Relaxed structures: Zn2TaN3

Films of Zn2TaN3 with (100) faces were cut to different thicknesses. Each has the bulk's composition, and bare surfaces. Indices refer to the conventional cell of the ordered crystal (Cmc21). On the hexagonal axes of the simpler crystal in which Zn and Ta aren't told apart, (100) is of the type {11-20}. The in-plane lattice was held at the bulk's, and all atoms relaxed.

Zn2TaN3 (Cmc21), relaxed in HSE06:
{"group": "Cmc2_1", "cell": {"a": 9.849, "b": 5.757, "c": 5.377}, "sites": [["N", "4a", 0, 0.3488, 0.6427], ["N", "8b", 0.1587, 0.171, 0.1212], ["Ta", "4a", 0, 0.3298, 0.0104], ["Zn", "8b", 0.1721, 0.1613, 0.5009]]}

The (100) surface of Zn2TaN3 (Cmc21), 4.9 Å film, relaxed in HSE06:
12
Lattice="5.3762 0 0 0 5.7581 0 0 0 16.3493" pbc="T T F"
N 0.706 1.849 6.628
N 3.394 3.909 6.628
Zn 2.592 2.159 6.714
Zn 5.28 3.599 6.714
Ta 0.109 0.932 8.175
N 3.496 0.941 8.175
N 0.808 4.817 8.175
Ta 2.797 4.826 8.175
Zn 2.592 2.159 9.636
Zn 5.28 3.599 9.636
N 0.706 1.849 9.721
N 3.394 3.909 9.721

The (100) surface of Zn2TaN3 (Cmc21), 4.9 Å film, relaxed in PBEsol:
12
Lattice="5.3667 0 0 0 5.7058 0 0 0 16.3493" pbc="T T F"
N 0.712 1.822 6.616
N 3.396 3.884 6.616
Zn 2.572 2.164 6.747
Zn 5.255 3.542 6.747
Ta 0.117 0.908 8.175
N 3.498 0.966 8.175
N 0.814 4.74 8.175
Ta 2.8 4.798 8.175
Zn 2.572 2.164 9.602
Zn 5.255 3.542 9.602
N 0.712 1.822 9.733
N 3.396 3.884 9.733

The (100) surface of Zn2TaN3 (Cmc21), 4.9 Å film, relaxed in r2SCAN:
12
Lattice="5.3763 0 0 0 5.7333 0 0 0 16.3493" pbc="T T F"
N 0.712 1.838 6.623
N 3.4 3.895 6.623
Zn 2.586 2.161 6.728
Zn 5.274 3.572 6.728
Ta 0.11 0.921 8.175
N 3.496 0.955 8.175
N 0.808 4.778 8.175
Ta 2.799 4.813 8.175
Zn 2.586 2.161 9.621
Zn 5.274 3.572 9.621
N 0.712 1.838 9.726
N 3.4 3.895 9.726

The (100) surface of Zn2TaN3 (Cmc21), 9.7 Å film, relaxed in HSE06:
24
Lattice="5.3762 0 0 0 5.7581 0 0 0 21.2199" pbc="T T F"
N 0.692 1.894 6.613
N 3.38 3.864 6.613
Zn 2.59 2.116 6.732
Zn 5.278 3.642 6.732
N 3.476 0.903 8.114
Ta 0.081 0.955 8.118
Ta 2.769 4.803 8.118
N 0.788 4.855 8.114
N 0.665 1.862 9.708
N 3.353 3.896 9.708
Zn 2.697 1.987 9.872
Zn 0.009 3.771 9.872
Zn 0.009 0.892 11.348
Zn 2.697 4.866 11.348
N 3.353 1.017 11.512
N 0.665 4.741 11.512
Ta 2.769 1.924 13.102
N 0.788 1.976 13.106
Ta 0.081 3.834 13.102
N 3.476 3.782 13.106
Zn 5.278 0.763 14.488
Zn 2.59 4.995 14.488
N 3.38 0.985 14.607
N 0.692 4.773 14.607

The (100) surface of Zn2TaN3 (Cmc21), 9.7 Å film, relaxed in PBEsol:
24
Lattice="5.3667 0 0 0 5.7058 0 0 0 21.2199" pbc="T T F"
N 0.688 1.874 6.629
N 3.372 3.832 6.629
Zn 2.562 2.111 6.797
Zn 5.246 3.594 6.797
Ta 0.083 0.937 8.148
Ta 2.766 4.769 8.148
N 3.47 0.925 8.151
N 0.787 4.781 8.151
N 0.685 1.856 9.732
N 3.368 3.85 9.732
Zn 2.694 1.968 9.877
Zn 0.011 3.738 9.877
Zn 0.011 0.885 11.342
Zn 2.694 4.821 11.342
N 3.368 0.997 11.488
N 0.685 4.709 11.488
N 0.787 1.928 13.069
Ta 2.766 1.916 13.072
Ta 0.083 3.79 13.072
N 3.47 3.778 13.069
Zn 5.246 0.741 14.423
Zn 2.562 4.964 14.423
N 3.372 0.979 14.591
N 0.688 4.727 14.591

The (100) surface of Zn2TaN3 (Cmc21), 9.7 Å film, relaxed in r2SCAN:
24
Lattice="5.3763 0 0 0 5.7333 0 0 0 21.2199" pbc="T T F"
N 0.694 1.887 6.62
N 3.382 3.847 6.62
Zn 2.581 2.113 6.762
Zn 5.269 3.62 6.762
Ta 0.08 0.947 8.131
N 3.473 0.916 8.134
N 0.785 4.818 8.134
Ta 2.768 4.786 8.131
N 0.676 1.86 9.72
N 3.364 3.874 9.72
Zn 2.698 1.979 9.876
Zn 0.009 3.755 9.876
Zn 0.009 0.888 11.344
Zn 2.698 4.845 11.344
N 3.364 1.007 11.5
N 0.676 4.726 11.5
Ta 2.768 1.919 13.089
N 0.785 1.951 13.086
Ta 0.08 3.814 13.089
N 3.473 3.782 13.086
Zn 5.269 0.754 14.458
Zn 2.581 4.98 14.458
N 3.382 0.98 14.6
N 0.694 4.753 14.6

The (100) surface of Zn2TaN3 (Cmc21), 14.6 Å film, relaxed in HSE06:
36
Lattice="5.3762 0 0 0 5.7581 0 0 0 26.0905" pbc="T T F"
N 0.69 1.894 6.587
N 3.378 3.864 6.587
Zn 2.588 2.115 6.704
Zn 5.276 3.643 6.704
N 3.473 0.902 8.088
Ta 0.078 0.957 8.093
Ta 2.766 4.801 8.093
N 0.785 4.857 8.088
N 0.661 1.87 9.68
N 3.349 3.888 9.68
Zn 2.696 1.977 9.834
Zn 0.008 3.781 9.834
Zn 0.009 0.92 11.341
Zn 2.697 4.839 11.341
N 3.346 0.993 11.48
N 0.658 4.765 11.48
Ta 2.749 1.904 13.045
N 0.771 2.005 13.045
N 3.459 3.753 13.045
Ta 0.061 3.854 13.045
N 3.346 0.993 14.61
N 0.658 4.765 14.61
Zn 0.009 0.92 14.749
Zn 2.697 4.839 14.749
Zn 2.696 1.977 16.256
Zn 0.008 3.781 16.256
N 0.661 1.87 16.411
N 3.349 3.888 16.411
N 3.473 0.902 18.003
Ta 0.078 0.957 17.997
Ta 2.766 4.801 17.997
N 0.785 4.857 18.003
Zn 2.588 2.115 19.387
Zn 5.276 3.643 19.387
N 0.69 1.894 19.504
N 3.378 3.864 19.504

The (100) surface of Zn2TaN3 (Cmc21), 14.6 Å film, relaxed in PBEsol:
36
Lattice="5.3667 0 0 0 5.7058 0 0 0 26.0905" pbc="T T F"
N 0.683 1.874 6.629
N 3.367 3.832 6.629
Zn 2.558 2.111 6.796
Zn 5.241 3.594 6.796
Ta 0.079 0.939 8.15
N 3.466 0.923 8.15
N 0.782 4.783 8.15
Ta 2.762 4.767 8.15
N 0.678 1.864 9.731
N 3.361 3.842 9.731
Zn 2.69 1.958 9.868
Zn 0.007 3.748 9.868
Zn 0.007 0.914 11.363
Zn 2.69 4.792 11.363
N 3.358 0.973 11.482
N 0.675 4.733 11.482
Ta 2.745 1.891 13.045
N 0.766 1.96 13.045
N 3.45 3.746 13.045
Ta 0.062 3.815 13.045
N 3.358 0.973 14.608
N 0.675 4.733 14.608
Zn 0.007 0.914 14.728
Zn 2.69 4.792 14.728
Zn 2.69 1.958 16.222
Zn 0.007 3.748 16.222
N 0.678 1.864 16.36
N 3.361 3.842 16.36
Ta 0.079 0.939 17.94
N 3.466 0.923 17.94
N 0.782 4.783 17.94
Ta 2.762 4.767 17.94
Zn 2.558 2.111 19.294
Zn 5.241 3.594 19.294
N 0.683 1.874 19.461
N 3.367 3.832 19.461

The (100) surface of Zn2TaN3 (Cmc21), 14.6 Å film, relaxed in r2SCAN:
36
Lattice="5.3763 0 0 0 5.7333 0 0 0 26.0905" pbc="T T F"
N 0.69 1.886 6.605
N 3.378 3.847 6.605
Zn 2.577 2.113 6.746
Zn 5.265 3.62 6.746
Ta 0.077 0.949 8.119
N 3.469 0.915 8.119
N 0.781 4.819 8.119
Ta 2.765 4.784 8.119
N 0.671 1.868 9.704
N 3.359 3.866 9.704
Zn 2.695 1.969 9.852
Zn 0.007 3.765 9.852
Zn 0.008 0.917 11.351
Zn 2.697 4.816 11.351
N 3.356 0.982 11.48
N 0.668 4.751 11.48
Ta 2.748 1.896 13.045
N 0.767 1.982 13.045
Ta 0.06 3.837 13.045
N 3.455 3.752 13.045
N 3.356 0.982 14.611
N 0.668 4.751 14.611
Zn 0.008 0.917 14.74
Zn 2.697 4.816 14.74
Zn 2.695 1.969 16.239
Zn 0.007 3.765 16.239
N 0.671 1.868 16.386
N 3.359 3.866 16.386
Ta 0.077 0.949 17.972
N 3.469 0.915 17.971
N 0.781 4.819 17.971
Ta 2.765 4.784 17.972
Zn 2.577 2.113 19.345
Zn 5.265 3.62 19.345
N 0.69 1.886 19.485
N 3.378 3.847 19.485
